Crystal record: MoWBC2 (Imm2)

MoWBC2 was modelled from W2B3 (Imm2) by replacing 66.7% of the B by C in an ordered pattern, then making a 1 + 1 superlattice of W and Mo (001) planes (on the ordered crystal's own axes).

We optimised the atoms and lattice with plane-wave r2SCAN in VASP, keeping the symmetry. For comparison we relaxed it with PBEsol (VASP), the machine-learned potential PET-MAD-S 1.6 and optPBE-vdW (VASP).

Computing times, on virtual CPUs of a shared Intel Xeon server
Method | k-points | One run
r2SCAN (VASP) | 13×13×13 | not given
r2SCAN (GPAW) | 13×13×13 | 3.8 min on 8 CPUs
PBEsol (VASP) | 13×13×13 | not given
optPBE-vdW (VASP) | 13×13×13 | not given
r2SCAN+rVV10 (VASP) | 13×13×13 | not given
PET-MAD-S 1.6 | n/a | under 1 s on 1 CPU
PBEsol+DMFT (w2dynamics) | 16×16×16 | not given
One run is the wall time to compute the 5-atom cell from scratch, at fixed geometry with those k-points, plus any analysis of its bands, orbitals and charges, which differs between methods. DMFT's k-points and times are for primitive cells, which can have fewer atoms, and one run covers its bands and all the iterations of its loop.

The formation energy's elemental references include diamond-cubic C. optPBE-vdW is a nonlocal van der Waals functional whose exchange was fitted to molecular dimers. The density of states is a broadened average over interpolated bands, and can be 20% or more from the value at the Fermi level itself.

The crystal is orthorhombic (Imm2). Its primitive cell in extended XYZ format, in Å:
5
Lattice="2.8472 0 0 0 3.2691 0 1.4236 1.6345 5.0084" pbc="T T T"
B 1.424 1.635 0.867
C 2.847 3.269 4.247
C 2.847 1.635 1.76
Mo 1.424 1.635 4.938
W 1.424 3.269 2.6

Property | Method and value
Formation energy (eV/atom) | r2SCAN gives 0.325, PBEsol gives 0.248, PET-MAD-S 1.6 gives 0.251, optPBE-vdW gives 0.304
Volume per atom (Å³) | r2SCAN gives 9.32, PBEsol gives 9.16, PET-MAD-S 1.6 gives 9.22, optPBE-vdW gives 9.51
Bulk modulus (GPa) | PET-MAD-S 1.6 gives 318
Density of states within 0.4 eV of E_F (states/eV per atom) | r2SCAN gives 0.43, PBEsol gives 0.44, optPBE-vdW gives 0.48

It has no band gap in r2SCAN, and the states at the Fermi level are mainly Mo d and W d. Dynamical mean-field theory (PBEsol+DMFT in w2dynamics; U = 3.2 eV and J = 0.53 eV on Mo d) describes the paramagnet at 600 K. Such results depend on U and J. The paramagnet is a Fermi liquid. It has a mass enhancement of 1.1 and no large unscreened d moment.

At 0 K, PET-MAD-S 1.6 finds it unstable, with imaginary vibration in a supercell of 40 atoms (down to 96i cm⁻¹). In r2SCAN it is unstable against its elements.